Relaxed structures: NaCN

In NaCN at 0.5 GPa, every N atom was replaced by P or As. Each began in the structure of NaCN, and the atoms and the lattice relaxed at 0.5 GPa within its symmetry.

NaCN (Cc), at 0.5 GPa, relaxed in r2SCAN (our DFT code):
{"group": "Cc", "cell": {"a": 6.318, "b": 3.795, "c": 8.402, "beta": 109.04}, "sites": [["C", "4a", 0.2517, 0.271, 0.6955], ["N", "4a", 0.2601, 0.2256, 0.8346], ["Na", "4a", 0.4928, 0.2688, 0.4905]]}

NaCN (Cc), at 0.5 GPa, relaxed in optPBE-vdW (VASP):
{"group": "Cc", "cell": {"a": 6.357, "b": 3.783, "c": 8.51, "beta": 107.62}, "sites": [["C", "4a", 0.2452, 0.2671, 0.694], ["N", "4a", 0.2653, 0.232, 0.8353], ["Na", "4a", 0.494, 0.2634, 0.4914]]}

NaCN (Cc), at 0.5 GPa, relaxed in LDA (SIESTA):
{"group": "Cc", "cell": {"a": 6.114, "b": 3.737, "c": 8.196, "beta": 111.52}, "sites": [["C", "4a", 0.3214, 0.0068, 0.8059], ["N", "4a", 0.1632, 0.0087, 0.167], ["Na", "4a", 0.2493, 0.4933, 0.5065]]}

NaCP (Cm), at 0.5 GPa, relaxed in r2SCAN (our DFT code):
{"group": "Cm", "cell": {"a": 7.354, "b": 4.3, "c": 4.392, "beta": 111.06}, "sites": [["C", "2a", 0.1396, 0, 0.35], ["Na", "2a", 0.2712, 0.5, 0.081], ["P", "2a", 0.3553, 0, 0.6102]]}

NaCP (Cm), at 0.5 GPa, relaxed in PBEsol (our DFT code):
{"group": "Cm", "cell": {"a": 7.009, "b": 4.212, "c": 4.248, "beta": 107.11}, "sites": [["C", "2a", 0.364, 0, 0.6268], ["Na", "2a", 0.2339, 0.5, 0.9279], ["P", "2a", 0.136, 0, 0.4042]]}

NaCP (Cm), at 0.5 GPa, relaxed in optPBE-vdW (VASP):
{"group": "Cm", "cell": {"a": 7.366, "b": 4.324, "c": 4.44, "beta": 110.97}, "sites": [["C", "2a", 0.1403, 0, 0.3446], ["Na", "2a", 0.272, 0.5, 0.0835], ["P", "2a", 0.3537, 0, 0.6131]]}

NaCP (Cm), at 0.5 GPa, relaxed in HSE06 (our DFT code):
{"group": "Cm", "cell": {"a": 7.489, "b": 4.36, "c": 4.448, "beta": 112.69}, "sites": [["C", "2a", 0.1381, 0, 0.3502], ["Na", "2a", 0.2738, 0.5, 0.0842], ["P", "2a", 0.3542, 0, 0.6068]]}

NaCP (Cm), at 0.5 GPa, relaxed in LDA (CP2K):
{"group": "Cm", "cell": {"a": 7.187, "b": 4.119, "c": 4.137, "beta": 110.8}, "sites": [["C", "2a", 0.3674, 0, 0.628], ["Na", "2a", 0.228, 0.5, 0.9356], ["P", "2a", 0.1384, 0, 0.3952]]}
